Relaxed structures: Nb3AsP2

The amount of Pb in Nb3AsP2 was varied, by putting it in place of one As atom (site 2 of 2) in cells of 36 and 24 atoms. In each cell the atoms and the lattice relaxed.

Nb3AsP2 (Imm2), relaxed in r2SCAN (VASP):
{"group": "Imm2", "cell": {"a": 3.373, "b": 10.145, "c": 11.544}, "sites": [["As", "2a", 0, 0, 0.3314], ["As", "2b", 0, 0.5, 0.0825], ["Nb", "2a", 0, 0, 0.7548], ["Nb", "2b", 0, 0.5, 0.5007], ["Nb", "4d", 0, 0.1741, 0.4994], ["Nb", "4d", 0, 0.327, 0.7478], ["P", "4d", 0, 0.1652, 0.0826], ["P", "4d", 0, 0.335, 0.3333]]}

Nb3AsP2 (Imm2), relaxed in PBEsol (VASP):
{"group": "Imm2", "cell": {"a": 3.355, "b": 10.094, "c": 11.382}, "sites": [["As", "2a", 0, 0, 0.331], ["As", "2b", 0, 0.5, 0.0819], ["Nb", "2a", 0, 0, 0.755], ["Nb", "2b", 0, 0.5, 0.5012], ["Nb", "4d", 0, 0.1741, 0.4996], ["Nb", "4d", 0, 0.3268, 0.7483], ["P", "4d", 0, 0.165, 0.0824], ["P", "4d", 0, 0.3353, 0.333]]}

Pb substituting for As (site 2 of 2) in Nb3AsP2 (Imm2), 16.7% Pb, relaxed in r2SCAN (VASP):
{"group": "Imm2", "cell": {"a": 10.193, "b": 10.221, "c": 11.552}, "sites": [["As", "2a", 0, 0, 0.6685], ["As", "4d", 0, 0.1665, 0.4178], ["As", "4d", 0, 0.3314, 0.6664], ["Nb", "2a", 0, 0, 0.247], ["Nb", "2b", 0, 0.5, 0.9989], ["Nb", "4c", 0.1712, 0.5, 0.7512], ["Nb", "4c", 0.1749, 0, 0.4997], ["Nb", "4d", 0, 0.1662, 0.9992], ["Nb", "4d", 0, 0.327, 0.2396], ["Nb", "8e", 0.1736, 0.166, 0.7524], ["Nb", "8e", 0.1818, 0.3243, 0.5028], ["P", "4c", 0.1632, 0.5, 0.1673], ["P", "4c", 0.1669, 0, 0.9188], ["P", "8e", 0.1623, 0.3351, 0.9159], ["P", "8e", 0.1647, 0.1646, 0.1682], ["Pb", "2b", 0, 0.5, 0.4213]]}

Pb substituting for As (site 2 of 2) in Nb3AsP2 (Imm2), 16.7% Pb, relaxed in PBEsol (VASP):
{"group": "Imm2", "cell": {"a": 10.137, "b": 10.166, "c": 11.391}, "sites": [["As", "2a", 0, 0, 0.6687], ["As", "4d", 0, 0.1665, 0.4186], ["As", "4d", 0, 0.331, 0.6667], ["Nb", "2a", 0, 0, 0.2469], ["Nb", "2b", 0, 0.5, 0.9983], ["Nb", "4c", 0.1712, 0.5, 0.7505], ["Nb", "4c", 0.1752, 0, 0.4993], ["Nb", "4d", 0, 0.1661, 0.9987], ["Nb", "4d", 0, 0.3271, 0.2396], ["Nb", "8e", 0.1739, 0.1659, 0.7519], ["Nb", "8e", 0.1818, 0.3241, 0.5025], ["P", "4c", 0.1627, 0.5, 0.1676], ["P", "4c", 0.167, 0, 0.9191], ["P", "8e", 0.1619, 0.3351, 0.9159], ["P", "8e", 0.1644, 0.1645, 0.1686], ["Pb", "2b", 0, 0.5, 0.4224]]}

Pb substituting for As (site 2 of 2) in Nb3AsP2 (Imm2), 25% Pb, relaxed in r2SCAN (VASP):
24
Lattice="6.8531 0 -0.0012 1.7143 -5.1005 -5.7842 1.7143 5.1005 -5.7842" pbc="T T T"
Nb 5.157 0 -11.553
Nb 8.552 0 -11.561
Nb 5.147 -1.759 -8.698
Nb 8.563 -1.766 -8.704
Nb 5.147 1.759 -8.698
Nb 8.563 1.766 -8.704
As 3.419 0 -7.703
As 6.864 0 -7.715
Nb 3.334 -1.859 -5.802
Nb 6.946 -1.862 -5.819
Nb 3.334 1.859 -5.802
Nb 6.946 1.862 -5.819
Pb 5.145 0 -4.887
P 1.712 -3.473 -4.801
P 5.141 -3.399 -4.84
As 1.709 0 -4.821
P 5.141 3.399 -4.84
P 1.712 3.473 -4.801
Nb 3.367 0 -2.784
Nb 6.916 0 -2.785
P 5.14 -1.651 -1.962
P 5.14 1.651 -1.962
P 1.716 -1.692 -1.935
P 1.716 1.692 -1.935

Pb substituting for As (site 2 of 2) in Nb3AsP2 (Imm2), 25% Pb, relaxed in PBEsol (VASP):
24
Lattice="6.8174 0 -0.0015 1.7056 -5.0679 -5.7075 1.7056 5.0679 -5.7075" pbc="T T T"
Nb 5.132 0 -11.395
Nb 8.505 0 -11.402
Nb 5.121 -1.75 -8.576
Nb 8.518 -1.759 -8.584
Nb 5.121 1.75 -8.576
Nb 8.518 1.759 -8.584
As 3.4 0 -7.605
As 6.831 0 -7.616
Nb 6.912 -1.851 -5.74
Nb 3.315 -1.847 -5.722
Nb 3.315 1.847 -5.722
Nb 6.912 1.851 -5.74
P 5.114 -3.375 -4.778
As 1.7 0 -4.766
Pb 5.119 0 -4.832
P 5.114 3.375 -4.778
P 1.704 -3.457 -4.737
P 1.704 3.457 -4.737
Nb 3.349 0 -2.746
Nb 6.88 0 -2.748
P 1.707 -1.679 -1.915
P 5.114 -1.634 -1.941
P 5.114 1.634 -1.941
P 1.707 1.679 -1.915
